Computed properties of CoAgCu2 (P2)

This crystal was built from NiAgCu2 (P2; itself made from Cu by substitution) by replacing Ni by Co.

We optimised the atoms and lattice with plane-wave PBEsol, keeping the symmetry. For comparison we relaxed it with the machine-learned potential MACE-MPA-0.

Computing times, on virtual CPUs of a shared Intel Xeon (Granite Rapids) server
Method | k-points | One run
PBEsol | 10×8×10 | 2 min on 16 CPUs
MACE-MPA-0 | n/a | under 1 s on 1 CPU
One run is the wall time to compute the 8-atom cell from scratch, at fixed geometry with those k-points, plus any analysis of its bands, orbitals and charges, which differs between methods.

The density of states is a broadened average over interpolated bands, and can be 20% or more from the value at the Fermi level itself. The spins were started parallel, and another order may lie lower.

Property | PBEsol | MACE-MPA-0
Formation energy (eV/atom) | 0.259 | 0.254
Spin moment per atom (μB) | 0.38 | n/a
Volume per atom (Å³) | 12.54 | 13.41
Bulk modulus (GPa) | n/a | 130
Density of states at E_F (states/eV per atom) | 0.83 | n/a

It has no band gap in PBEsol, and the states at the Fermi level are mainly Co d.

At 0 K, MACE-MPA-0 finds no imaginary vibration in a supercell of 64 atoms. In PBEsol it is unstable against its elements.

The crystal is monoclinic (P2). Its primitive cell in fractional coordinates:
a, b, c = 4.414, 5.307, 4.502 Å; α, β, γ = 90°, 107.91°, 90°
Co 0 0.2282 0.5
Co 0.5 0.0172 0.5
Cu 0 0.0013 0
Cu 0.5 0.5031 0.5
Cu 0 0.4971 0
Cu 0 0.7441 0.5
Ag 0.5 0.7544 0
Ag 0.5 0.2546 0